Relaxed structures from a DFT study of N on O's site in Pb2ZrTiO6 (R3m)

They can include metastable forms and reference structures, such as a clean host or a free molecule. Learned potentials proposed many of the starting structures, and made any amorphous part.

A periodic cell (1 N, 35 O, 12 Pb, 6 Ti and 6 Zr atoms, net moment 1 μB), relaxed in DD-RSH-CAM:
60
Lattice="5.7339 -6.621 -4.7477 -2.867 8.2762 -4.7477 5.7339 6.621 4.7477" pbc="T T T"
O 4.21 2.42 -7.645
Ti 2.855 1.689 -6.261
O 4.274 0.822 -5.368
O 1.465 5.826 -5.358
O 5.724 -1.68 -5.33
O 2.833 3.288 -5.337
O 4.372 5.697 -5.261
O 7.205 5.724 -5.332
Pb 5.763 3.41 -4.76
Pb 0.019 3.321 -4.726
Zr 5.639 0.059 -3.925
Zr 2.886 4.968 -3.864
Zr 8.62 4.984 -3.868
O 4.164 -0.877 -2.914
O 5.753 1.717 -2.874
O 4.375 4.034 -2.864
O 7.106 4.048 -2.897
O 1.344 4.083 -2.891
O 2.842 6.704 -2.898
O 8.588 6.712 -2.905
O 1.495 9.027 -2.888
O 4.223 9.011 -2.886
O 7.229 9.011 -2.894
N 7.21 -0.969 -2.834
Pb 5.732 -3.169 -2.391
Pb 2.857 1.734 -2.396
Pb 8.606 1.78 -2.408
Pb 0.06 6.697 -2.432
Pb 5.76 6.697 -2.401
Ti 8.619 -1.668 -1.471
Ti 2.868 -1.625 -1.505
Ti 0.005 3.332 -1.49
Ti 5.727 3.315 -1.497
Ti 2.866 8.297 -1.497
O 2.854 -0.016 -0.593
O 8.584 -0.046 -0.597
O 1.431 2.474 -0.597
O 4.321 2.45 -0.582
O 7.175 2.47 -0.597
O 10.044 2.462 -0.597
O 5.756 4.932 -0.591
O 1.428 7.434 -0.613
O 4.275 7.405 -0.582
O 7.164 7.438 -0.598
O 2.878 9.889 -0.58
O 4.333 12.394 -0.584
Pb 0.015 0.033 0.01
Pb 5.724 0.024 0.003
Pb 8.561 4.961 0.001
Pb 2.872 5.09 0.027
Zr 2.855 1.69 0.882
Zr 8.594 1.656 0.871
Zr 5.737 6.63 0.883
O 8.611 3.39 1.849
O 5.754 8.365 1.85
O 2.854 3.406 1.868
O 4.277 5.69 1.889
O 7.23 5.697 1.869
O 4.37 10.655 1.874
Pb 5.752 3.401 2.338

A periodic cell (1 N, 35 O, 12 Pb, 6 Ti and 6 Zr atoms, charge +3), relaxed in DD-RSH-CAM:
60
Lattice="5.7339 -6.621 -4.7477 -2.867 8.2762 -4.7477 5.7339 6.621 4.7477" pbc="T T T"
O 4.176 2.59 -7.66
Pb 3.15 4.707 -7.264
Ti 2.821 1.615 -6.271
O 2.821 3.368 -5.353
O 5.853 -1.628 -5.253
O 4.207 0.942 -5.276
O 4.318 5.844 -5.337
O 7.149 5.746 -5.237
O 1.255 5.886 -5.124
Pb 0.118 3.168 -4.815
Pb 5.941 3.414 -4.781
Pb 3.136 8.14 -4.792
Pb -2.784 8.286 -4.731
Zr 5.71 0.211 -4.287
Zr 2.99 4.904 -3.951
Zr 8.702 4.97 -3.81
O 5.866 1.74 -2.859
O 7.154 4.107 -2.857
O 2.873 6.752 -2.897
O 8.592 6.763 -2.853
O 7.247 9.086 -2.873
O 4.22 9.165 -2.867
O 4.336 -0.81 -2.776
O 4.459 4.129 -2.841
O 1.421 4.223 -2.832
Pb 0.348 6.392 -2.825
O 1.541 9.164 -2.792
N 5.508 -1.036 -2.463
Pb 2.55 1.523 -2.52
Pb 2.958 11.286 -2.508
Pb 8.616 1.694 -2.38
Pb 5.806 6.548 -2.403
Ti 5.721 3.2 -1.576
Ti -0.015 3.383 -1.459
Ti 2.961 8.27 -1.49
Ti 2.761 -1.748 -1.417
Ti 8.786 -1.74 -1.443
O 2.778 0.034 -0.557
O 8.447 -0.005 -0.617
O 10.088 2.492 -0.564
O 1.495 2.59 -0.606
O 7.219 2.593 -0.56
O 5.844 5.005 -0.553
O 4.37 7.511 -0.576
O 7.162 7.513 -0.571
O 4.33 2.632 -0.498
O 1.554 7.509 -0.525
O 2.915 9.947 -0.548
O 4.239 12.48 -0.514
Pb 2.904 4.645 -0.293
Pb 8.251 4.873 -0.152
Zr 2.962 1.584 0.835
Zr 8.676 1.709 0.886
Zr 5.613 6.562 0.915
O 7.304 5.863 1.844
O 2.703 3.515 1.852
O 8.548 3.474 1.92
O 4.074 5.81 1.933
O 5.861 8.383 1.869
O 4.476 10.756 1.932

A periodic cell (36 O, 12 Pb, 6 Ti and 6 Zr atoms), relaxed in HSE06:
60
Lattice="5.7339 -6.621 -4.7477 -2.867 8.2762 -4.7477 5.7339 6.621 4.7477" pbc="T T T"
O 4.211 2.435 -7.63
Ti 2.886 1.658 -6.235
O 5.737 -1.669 -5.321
O 4.304 0.842 -5.321
O 2.847 3.303 -5.334
O 1.439 5.803 -5.325
O 4.32 5.776 -5.316
O 7.175 5.791 -5.326
Pb 5.726 -6.59 -4.75
Pb 2.863 -1.647 -4.751
Pb 0.016 3.329 -4.743
Pb 5.767 3.329 -4.745
Zr 5.734 0.007 -3.864
Zr 2.882 4.965 -3.865
Zr 8.62 4.979 -3.861
O 4.217 -0.875 -2.877
O 7.247 -0.896 -2.875
O 5.761 1.746 -2.878
O 1.354 4.088 -2.88
O 4.372 4.051 -2.868
O 7.093 4.085 -2.888
O 2.86 6.708 -2.884
O 8.604 6.715 -2.877
O 1.496 9.019 -2.875
O 4.218 9.035 -2.877
O 7.23 9.026 -2.88
Pb 5.713 -3.287 -2.417
Pb 2.863 1.699 -2.416
Pb 8.593 1.707 -2.415
Pb 0.061 6.681 -2.416
Pb 5.765 6.678 -2.42
Ti 2.875 -1.642 -1.488
Ti 8.596 -1.647 -1.485
Ti 0 3.325 -1.484
Ti 5.732 3.32 -1.489
Ti 2.882 8.298 -1.486
O 2.857 -0.012 -0.578
O 8.596 -0.011 -0.578
O 1.444 2.489 -0.58
O 4.327 2.465 -0.568
O 7.181 2.495 -0.579
O 10.064 2.459 -0.568
O 5.74 4.949 -0.579
O 1.452 7.431 -0.575
O 4.303 7.447 -0.576
O 7.188 7.431 -0.576
O 2.856 9.913 -0.573
O 4.321 12.396 -0.574
Pb 5.726 0.003 -0.001
Pb 2.862 4.992 0
Zr 2.869 1.667 0.882
Zr 8.595 1.661 0.879
Zr 5.738 6.63 0.878
O 2.88 3.402 1.871
O 8.632 3.399 1.866
O 4.232 5.726 1.867
O 7.235 5.7 1.869
O 5.767 8.364 1.867
O 4.373 10.672 1.877
Pb 5.727 3.398 2.331

A periodic cell (36 O, 12 Pb, 6 Ti and 6 Zr atoms), relaxed in DD-RSH-CAM:
60
Lattice="5.7339 -6.621 -4.7477 -2.867 8.2762 -4.7477 5.7339 6.621 4.7477" pbc="T T T"
O 4.218 2.427 -7.635
Ti 2.885 1.658 -6.236
O 5.747 -1.669 -5.331
O 4.296 0.836 -5.329
O 2.859 3.302 -5.342
O 1.428 5.795 -5.334
O 4.313 5.787 -5.329
O 7.166 5.786 -5.333
Pb 5.731 -6.586 -4.73
Pb 2.863 -1.649 -4.731
Pb 0.016 3.328 -4.722
Pb 5.768 3.333 -4.725
Pb 2.862 8.279 -4.728
Zr 5.733 0.009 -3.86
Zr 2.882 4.966 -3.861
Zr 8.62 4.983 -3.857
O 4.22 -0.883 -2.883
O 7.253 -0.884 -2.884
O 5.749 1.749 -2.885
O 1.362 4.076 -2.884
O 4.384 4.068 -2.878
O 7.101 4.077 -2.893
O 2.851 6.71 -2.892
O 8.593 6.72 -2.884
O 1.506 9.033 -2.883
O 4.222 9.029 -2.883
O 7.24 9.044 -2.888
Pb 5.714 -3.288 -2.391
Pb 2.861 1.695 -2.39
Pb 8.594 1.707 -2.389
Pb 0.056 6.681 -2.389
Pb 5.761 6.672 -2.395
Ti 2.874 -1.641 -1.491
Ti 8.595 -1.645 -1.487
Ti 0 3.329 -1.487
Ti 5.731 3.321 -1.492
Ti 2.882 8.299 -1.488
O 2.866 -0.013 -0.588
O 8.602 -0.011 -0.587
O 1.433 2.481 -0.586
O 4.317 2.48 -0.581
O 7.17 2.488 -0.587
O 10.054 2.476 -0.582
O 5.747 4.949 -0.588
O 1.449 7.442 -0.585
O 4.297 7.443 -0.586
O 7.182 7.445 -0.588
O 2.866 9.914 -0.583
O 4.312 12.411 -0.585
Pb 2.861 4.995 0.02
Zr 2.871 1.669 0.886
Zr 8.595 1.663 0.882
Zr 5.737 6.631 0.883
O 2.869 3.405 1.864
O 8.613 3.403 1.857
O 4.233 5.721 1.861
O 7.243 5.717 1.861
O 5.75 8.368 1.858
O 4.385 10.689 1.868
Pb 5.729 3.391 2.358

A periodic cell (1 N, 35 O, 12 Pb, 6 Ti and 6 Zr atoms, charge -1), relaxed in HSE06:
60
Lattice="5.7339 -6.621 -4.7477 -2.867 8.2762 -4.7477 5.7339 6.621 4.7477" pbc="T T T"
O 4.251 2.383 -7.625
Ti 2.847 1.677 -6.235
O 5.755 -1.657 -5.337
O 4.29 0.817 -5.346
O 2.908 3.283 -5.301
O 7.225 5.748 -5.31
O 1.459 5.795 -5.333
O 4.349 5.756 -5.281
Pb 5.699 3.353 -4.773
Pb 8.527 8.252 -4.742
Zr 5.718 -0.005 -3.882
Zr 2.859 4.96 -3.87
Zr 8.577 4.956 -3.867
O 4.246 -0.922 -2.885
O 5.774 1.762 -2.907
O 1.379 4.057 -2.886
O 4.405 4.094 -2.864
O 7.107 4.06 -2.863
O 2.899 6.7 -2.888
O 8.604 6.703 -2.881
O 1.529 9.029 -2.888
O 4.26 8.997 -2.857
O 7.259 9.053 -2.867
N 7.307 -0.855 -2.843
Pb 8.38 1.552 -2.467
Pb 5.706 -3.156 -2.444
Pb 2.801 1.686 -2.405
Pb -0.059 6.669 -2.427
Pb 5.643 6.651 -2.439
Ti 2.84 -1.661 -1.495
Ti 8.518 -1.611 -1.525
Ti -0.051 3.306 -1.485
Ti 5.716 3.322 -1.49
Ti 2.857 8.304 -1.496
O 2.895 -0.008 -0.59
O 4.338 2.448 -0.575
O 7.162 2.423 -0.584
O 1.447 2.482 -0.574
O 5.803 4.934 -0.563
O 4.287 7.396 -0.561
O 1.441 7.452 -0.602
O 7.182 7.453 -0.568
O 4.348 12.414 -0.551
O 8.688 -0.016 -0.525
O 10.084 2.511 -0.515
O 2.897 9.875 -0.542
Pb 5.693 0.027 -0.002
Pb 2.78 5.025 0.021
Pb 8.563 4.953 -0.015
Pb 5.706 9.971 0.01
Zr 2.841 1.651 0.872
Zr 8.595 1.661 0.888
Zr 5.733 6.64 0.87
O 2.937 3.357 1.901
O 8.618 3.412 1.865
O 4.337 5.657 1.909
O 7.278 5.754 1.87
O 5.769 8.366 1.881
O 4.423 10.724 1.872
Pb 5.571 3.45 2.306

A periodic cell (1 N, 35 O, 12 Pb, 6 Ti and 6 Zr atoms, charge +4, atomic moments summing to 0.8 μB), relaxed in r2SCAN:
60
Lattice="5.7339 -6.621 -4.7477 -2.867 8.2762 -4.7477 5.7339 6.621 4.7477" pbc="T T T"
O 4.082 2.592 -7.66
Ti 2.796 1.699 -6.332
O 4.186 0.925 -5.348
O 2.73 3.365 -5.341
O 4.243 5.858 -5.34
O 5.914 -1.798 -5.171
O 7.088 5.661 -5.232
O 1.328 5.909 -5.136
Pb 6.026 3.396 -5.016
Pb 0.182 3.225 -4.896
Pb 3.056 8.177 -4.666
Zr 5.681 0.039 -4.55
Zr 3.048 4.875 -3.918
Zr 8.679 4.927 -3.803
Pb 0.369 6.422 -3.017
O 1.636 -0.759 -2.899
O 7.136 3.823 -2.913
O 1.378 4.214 -2.869
O 7.137 8.989 -2.858
O 4.454 3.941 -2.839
O 2.833 6.698 -2.791
O 8.468 6.7 -2.846
O 4.243 9.167 -2.781
O 4.383 -0.603 -2.725
O 1.468 9.186 -2.692
Pb 5.888 -3.394 -2.574
O 5.784 1.122 -2.639
Pb 2.737 1.537 -2.562
Pb 8.587 1.723 -2.494
Pb 5.895 6.781 -2.51
Pb 2.944 11.345 -2.527
N 5.626 -0.23 -2.326
Ti 0.02 3.24 -1.552
Ti 2.791 -1.718 -1.472
Ti 8.736 -1.711 -1.451
Ti 5.74 3.4 -1.451
Ti 3 8.276 -1.467
O 8.428 -0.032 -0.558
O 1.552 2.536 -0.628
O 5.888 5 -0.553
O 7.133 7.512 -0.553
O 2.788 0.008 -0.489
O 10.14 2.381 -0.545
O 7.227 2.574 -0.538
O 4.375 7.51 -0.511
O 2.882 9.964 -0.536
O 4.281 12.457 -0.488
O 4.37 2.626 -0.409
O 1.572 7.557 -0.402
Pb 2.861 4.679 -0.317
Pb 0.087 0.006 -0.081
Pb 8.381 4.941 -0.141
Zr 2.903 1.62 0.844
Zr 8.651 1.715 0.813
Zr 5.655 6.597 0.917
O 2.612 3.551 1.844
O 8.627 3.488 1.894
O 4.109 5.792 1.947
O 5.873 8.371 1.884
O 4.405 10.701 1.996

A periodic cell (1 N, 35 O, 12 Pb, 6 Ti and 6 Zr atoms, charge -1), relaxed in DD-RSH-CAM:
60
Lattice="5.7339 -6.621 -4.7477 -2.867 8.2762 -4.7477 5.7339 6.621 4.7477" pbc="T T T"
O 4.24 2.395 -7.634
Ti 2.849 1.678 -6.234
O 4.292 0.821 -5.357
O 5.745 -1.663 -5.347
O 2.896 3.284 -5.315
O 1.456 5.803 -5.345
O 4.352 5.756 -5.289
O 7.227 5.756 -5.317
Pb -0.017 3.344 -4.709
Pb 5.706 3.347 -4.743
Pb 2.829 8.302 -4.719
Pb 8.538 8.255 -4.73
Zr 5.719 -0.007 -3.879
Zr 2.861 4.958 -3.863
Zr 8.58 4.954 -3.864
O 4.233 -0.913 -2.895
O 5.776 1.758 -2.906
O 1.376 4.062 -2.896
O 4.404 4.084 -2.866
O 7.097 4.067 -2.868
O 2.906 6.7 -2.897
O 8.61 6.705 -2.895
O 1.526 9.031 -2.893
O 4.256 9 -2.864
O 7.255 9.039 -2.875
N 7.298 -0.86 -2.841
Pb 5.716 -3.14 -2.423
Pb 8.375 1.541 -2.448
Pb 2.797 1.697 -2.384
Pb -0.058 6.659 -2.404
Pb 5.663 6.657 -2.396
Ti 2.84 -1.658 -1.501
Ti 8.53 -1.616 -1.517
Ti -0.057 3.299 -1.489
Ti 5.716 3.319 -1.488
Ti 2.854 8.301 -1.496
O 2.891 -0.011 -0.603
O 4.337 2.447 -0.588
O 7.164 2.431 -0.589
O 1.45 2.491 -0.583
O 5.792 4.928 -0.571
O 1.439 7.444 -0.612
O 4.29 7.409 -0.567
O 7.185 7.449 -0.577
O 2.889 9.876 -0.555
O 4.355 12.407 -0.567
O 8.671 -0.015 -0.533
O 10.081 2.509 -0.52
Pb 2.777 5.022 0.033
Pb 8.572 4.968 0.006
Zr 2.841 1.651 0.875
Zr 8.596 1.66 0.895
Zr 5.737 6.641 0.874
O 2.942 3.36 1.893
O 8.623 3.411 1.857
O 4.328 5.663 1.892
O 7.272 5.742 1.859
O 5.771 8.364 1.873
O 4.419 10.715 1.863
Pb 5.582 3.449 2.33
